Relaxed structures: Ba4MnCuSi6

In Ba4MnCuSi6, every Mn atom was replaced by Co, Pd, Ag or Au. Each began in the structure of Ba4MnCuSi6, and the atoms and the lattice relaxed within its symmetry.

Ba4MnCuSi6 (Fmm2), spin-polarized, not the ground state, relaxed in PBEsol:
{"group": "Fmm2", "cell": {"a": 8.33, "b": 9.849, "c": 14.443}, "sites": [["Ba", "8b", 0.25, 0.25, 0.2501], ["Ba", "8c", 0, 0.2458, 0.9994], ["Cu", "4a", 0, 0, 0.3332], ["Mn", "4a", 0, 0, 0.6672], ["Si", "4a", 0, 0, 0.1671], ["Si", "4a", 0, 0, 0.8362], ["Si", "8d", 0.2471, 0, 0.4164], ["Si", "8d", 0.2482, 0, 0.0822]]}

Ba4CoCuSi6 (Fmm2), spin-polarized, relaxed in r2SCAN:
{"group": "Fmm2", "cell": {"a": 8.292, "b": 10.116, "c": 14.381}, "sites": [["Ba", "8b", 0.25, 0.25, 0.2496], ["Ba", "8c", 0, 0.244, 0.9998], ["Co", "4a", 0, 0, 0.6671], ["Cu", "4a", 0, 0, 0.3332], ["Si", "4a", 0, 0, 0.1669], ["Si", "4a", 0, 0, 0.8296], ["Si", "8d", 0.2406, 0, 0.5854], ["Si", "8d", 0.247, 0, 0.4167]]}

Ba4CoCuSi6 (Fmm2), spin-polarized, relaxed in HSE06 (doubtful):
{"group": "Fmm2", "cell": {"a": 8.403, "b": 9.989, "c": 14.55}, "sites": [["Ba", "8b", 0.25, 0.25, 0.2507], ["Ba", "8c", 0, 0.2431, 0.9991], ["Co", "4a", 0, 0, 0.6669], ["Cu", "4a", 0, 0, 0.3333], ["Si", "4a", 0, 0, 0.1636], ["Si", "4a", 0, 0, 0.8349], ["Si", "8d", 0.2489, 0, 0.583], ["Si", "8d", 0.2489, 0, 0.9179]]}

Ba4CuPdSi6 (Fmm2), relaxed in r2SCAN:
{"group": "Fmm2", "cell": {"a": 8.416, "b": 10.005, "c": 14.545}, "sites": [["Ba", "8b", 0.25, 0.25, 0.2492], ["Ba", "8c", 0, 0.2486, 0.0009], ["Cu", "4a", 0, 0, 0.3334], ["Pd", "4a", 0, 0, 0.6666], ["Si", "4a", 0, 0, 0.165], ["Si", "4a", 0, 0, 0.8345], ["Si", "8d", 0.248, 0, 0.9178], ["Si", "8d", 0.2492, 0, 0.0824]]}

Ba4CuPdSi6 (Fmm2), relaxed in HSE06:
{"group": "Fmm2", "cell": {"a": 8.45, "b": 9.912, "c": 14.587}, "sites": [["Ba", "8b", 0.25, 0.25, 0.249], ["Ba", "8c", 0, 0.2496, 0.001], ["Cu", "4a", 0, 0, 0.3334], ["Pd", "4a", 0, 0, 0.6666], ["Si", "4a", 0, 0, 0.1632], ["Si", "4a", 0, 0, 0.835], ["Si", "8d", 0.2447, 0, 0.919], ["Si", "8d", 0.2481, 0, 0.082]]}

Ba4CuAgSi6 (Fmm2), relaxed in r2SCAN:
{"group": "Fmm2", "cell": {"a": 8.491, "b": 10.016, "c": 14.669}, "sites": [["Ag", "4a", 0, 0, 0.6665], ["Ba", "8b", 0.25, 0.25, 0.2506], ["Ba", "8c", 0, 0.2465, 0.9995], ["Cu", "4a", 0, 0, 0.3334], ["Si", "4a", 0, 0, 0.1648], ["Si", "4a", 0, 0, 0.8399], ["Si", "8d", 0.2421, 0, 0.0804], ["Si", "8d", 0.2497, 0, 0.9172]]}

Ba4CuAgSi6 (Fmm2), relaxed in HSE06:
{"group": "Fmm2", "cell": {"a": 8.515, "b": 9.961, "c": 14.707}, "sites": [["Ag", "4a", 0, 0, 0.6664], ["Ba", "8b", 0.25, 0.25, 0.2508], ["Ba", "8c", 0, 0.2455, 0.9994], ["Cu", "4a", 0, 0, 0.3336], ["Si", "4a", 0, 0, 0.1632], ["Si", "4a", 0, 0, 0.8407], ["Si", "8d", 0.241, 0, 0.08], ["Si", "8d", 0.2475, 0, 0.9179]]}

Ba4CuAuSi6 (Fmm2), relaxed in r2SCAN:
{"group": "Fmm2", "cell": {"a": 8.433, "b": 10.062, "c": 14.585}, "sites": [["Au", "4a", 0, 0, 0.6665], ["Ba", "8b", 0.25, 0.25, 0.2503], ["Ba", "8c", 0, 0.2459, 0], ["Cu", "4a", 0, 0, 0.3334], ["Si", "4a", 0, 0, 0.1658], ["Si", "4a", 0, 0, 0.8382], ["Si", "8d", 0.2447, 0, 0.0811], ["Si", "8d", 0.2491, 0, 0.4168]]}

Ba4CuAuSi6 (Fmm2), relaxed in HSE06:
{"group": "Fmm2", "cell": {"a": 8.448, "b": 10.007, "c": 14.613}, "sites": [["Au", "4a", 0, 0, 0.6664], ["Ba", "8b", 0.25, 0.25, 0.2503], ["Ba", "8c", 0, 0.245, 0.9999], ["Cu", "4a", 0, 0, 0.3335], ["Si", "4a", 0, 0, 0.1643], ["Si", "4a", 0, 0, 0.8388], ["Si", "8d", 0.2439, 0, 0.0808], ["Si", "8d", 0.2488, 0, 0.9175]]}
